Relaxed structures: SnO

In SnO, a fraction x of the Sn atoms was replaced by Ge. Every composition used one cell of 8 atoms with 4 of these sites, and the atoms and the lattice relaxed.

Sn3GeO4 (I4mm), relaxed in rVV10:
{"group": "I4mm", "cell": {"a": 5.415, "c": 9.737}, "sites": [["Ge", "2a", 0, 0, 0.1462], ["O", "8c", 0.2454, 0.2454, 0.2473], ["Sn", "2a", 0, 0, 0.6257], ["Sn", "4b", 0, 0.5, 0.3695]]}

SnGeO2 (P4mm), relaxed in rVV10:
{"group": "P4mm", "cell": {"a": 3.773, "c": 4.722}, "sites": [["Ge", "1b", 0.5, 0.5, 0.7774], ["O", "2c", 0, 0.5, 0.9883], ["Sn", "1a", 0, 0, 0.2459]]}

SnGe3O4 (I4mm), unstable to distortion according to a learned potential, relaxed in rVV10:
{"group": "I4mm", "cell": {"a": 5.245, "c": 9.312}, "sites": [["Ge", "2a", 0, 0, 0.3569], ["Ge", "4b", 0, 0.5, 0.1373], ["O", "8c", 0.2459, 0.2459, 0.2469], ["Sn", "2a", 0, 0, 0.8809]]}
